Relaxed structures: LiPb

Films of LiPb with (110) faces were cut to different thicknesses. Each has the bulk's composition, and bare surfaces. The in-plane lattice was held at the bulk's, and all atoms relaxed.

The (110) surface of LiPb (Pm-3m), 5.0 Å film, relaxed in PBEsol (GPAW):
4
Lattice="3.5068 0 0 0 4.9594 0 0 0 15.478" pbc="T T F"
Li 0 2.48 6.364
Pb 1.753 0 6.657
Pb 1.753 2.48 8.821
Li 0 0 9.114

The (110) surface of LiPb (Pm-3m), 5.0 Å film, relaxed in PBE (VASP):
4
Lattice="3.5642 0 0 0 5.0405 0 0 0 15.478" pbc="T T F"
Li 0 2.52 6.435
Pb 1.782 0 6.585
Pb 1.782 2.52 8.893
Li 0 0 9.043

The (110) surface of LiPb (Pm-3m), 7.4 Å film, relaxed in PBEsol (GPAW):
6
Lattice="3.5068 0 0 0 4.9594 0 0 0 17.9561" pbc="T T F"
Pb 1.753 0 6.472
Li 0 2.48 6.468
Li 0 0 8.978
Pb 1.753 2.48 8.978
Pb 1.753 0 11.484
Li 0 2.48 11.488

The (110) surface of LiPb (Pm-3m), 7.4 Å film, relaxed in PBE (VASP):
6
Lattice="3.5642 0 0 0 5.0405 0 0 0 17.9561" pbc="T T F"
Pb 1.782 0 6.4
Li 0 2.52 6.479
Li 0 0 8.978
Pb 1.782 2.52 8.978
Li 0 2.52 11.477
Pb 1.782 0 11.556

The (110) surface of LiPb (Pm-3m), 9.9 Å film, relaxed in PBEsol (GPAW):
8
Lattice="3.5068 0 0 0 4.9594 0 0 0 20.4341" pbc="T T F"
Li 0 2.48 6.358
Pb 1.753 0 6.55
Pb 1.753 2.48 8.837
Li 0 0 9.089
Li 0 2.48 11.346
Pb 1.753 0 11.597
Pb 1.753 2.48 13.884
Li 0 0 14.076

The (110) surface of LiPb (Pm-3m), 9.9 Å film, relaxed in PBE (VASP):
8
Lattice="3.5642 0 0 0 5.0405 0 0 0 20.4341" pbc="T T F"
Li 0 2.52 6.38
Pb 1.782 0 6.456
Pb 1.782 2.52 8.847
Li 0 0 9.033
Li 0 2.52 11.401
Pb 1.782 0 11.587
Pb 1.782 2.52 13.979
Li 0 0 14.054

The (110) surface of LiPb (Pm-3m), 12.4 Å film, relaxed in PBE (VASP):
10
Lattice="3.5642 0 0 0 5.0405 0 0 0 22.9122" pbc="T T F"
Pb 1.782 0 6.396
Li 0 2.52 6.38
Pb 1.782 2.52 8.856
Li 0 0 8.958
Pb 1.782 0 11.456
Li 0 2.52 11.456
Li 0 0 13.954
Pb 1.782 2.52 14.056
Pb 1.782 0 16.516
Li 0 2.52 16.533
